NbCu3 (Fm-3m)

NbCu3 was modelled from NbAl3 (I4/mmm) by replacing Al by Cu.

How was it computed?
We optimised the atoms and lattice with plane-wave r2SCAN in VASP, keeping the symmetry. We then ran RPA@r2SCAN (VASP) on the result. For comparison we relaxed it with PBEsol (VASP).

Computing times, on virtual CPUs of a shared AMD EPYC server
Method | k-points | One run
r2SCAN (VASP) | 10×10×10 | 4.3 min on 2 CPUs
PBEsol (VASP) | 10×10×10 | 91 s on 1 CPU
LAK (VASP) | 10×10×10 | 3.4 min on 2 CPUs
TM (VASP) | 10×10×10 | 1.9 min on 4 CPUs
HSE06 (VASP) | 8×8×8 | 14 min on 16 CPUs
RPA@r2SCAN (VASP) | n/a | 38 min on 16 CPUs
One run is the wall time to compute the 4-atom cell from scratch, at fixed geometry with those k-points, plus any analysis of its bands, orbitals and charges, which differs between methods. HSE06 (VASP) takes its exact exchange from every second k-point along each axis. The RPA's time for a cell covers about twenty starts of its program, on the primitive cell and several k-meshes, which count as one run.

The cell's proportions changed by 58% as it relaxed. The RPA's numerical error is about 5 meV per atom in a crystal with a clear gap and 15 in one without, or at times three times that, so it doesn't resolve smaller differences. Optical values are for the mean permittivity over polarisations, from direct transitions, broadened by 0.1 eV or more, and lack excitons, local fields and phonons. They have a k-mesh of their own (22×22×22), which can leave them a few per cent off. Free electrons have Gaussian fillings of 0.2 eV here, and an assumed damping of 0.1 eV. In tests on known metals, the reflectance of orange or red light was typically 5 points off, but up to 30 in coloured ones such as copper and gold. In tests on known crystals, the index and extinction at 193 nm were typically 0.1 off, and at times 0.6.

Where are the atoms?
The crystal is cubic (Fm-3m). Its primitive cell in POSCAR format:
NbCu3
1.0
0 -4.2041 0
-4.2041 0 0
2.102 -2.102 -2.9725
Cu Nb
3 1
Direct
0.5 0.5 0
0.75 0.75 0.5
0.25 0.25 0.5
0 0 0

What is known of its stability?
At 0 K, PBEsol finds no imaginary vibration at the zone centre, though the machine-learned potential PET-MAD-S 1.6 finds it unstable, with imaginary vibration in a supercell of 32 atoms (down to 41i cm⁻¹). In r2SCAN it is unstable against its elements.

What does the calculation predict?
Property | Method and value
Formation energy (eV/atom) | r2SCAN gives 0.096, PBEsol gives 0.090, RPA@r2SCAN gives 0.090
Volume per atom (Å³) | r2SCAN gives 13.13, PBEsol gives 12.95
Reflectance at 589 nm (%) | r2SCAN gives 55.5, PBEsol gives 54.8
Refractive index at 589 nm | r2SCAN gives 2.94, PBEsol gives 2.69
Extinction coefficient at 193 nm | r2SCAN gives 2.25, PBEsol gives 2.39
Bulk modulus (GPa) | PBEsol gives 183

It has no band gap in r2SCAN, and the states at the Fermi level are mainly Nb d and Cu d. It has none in HSE06 either.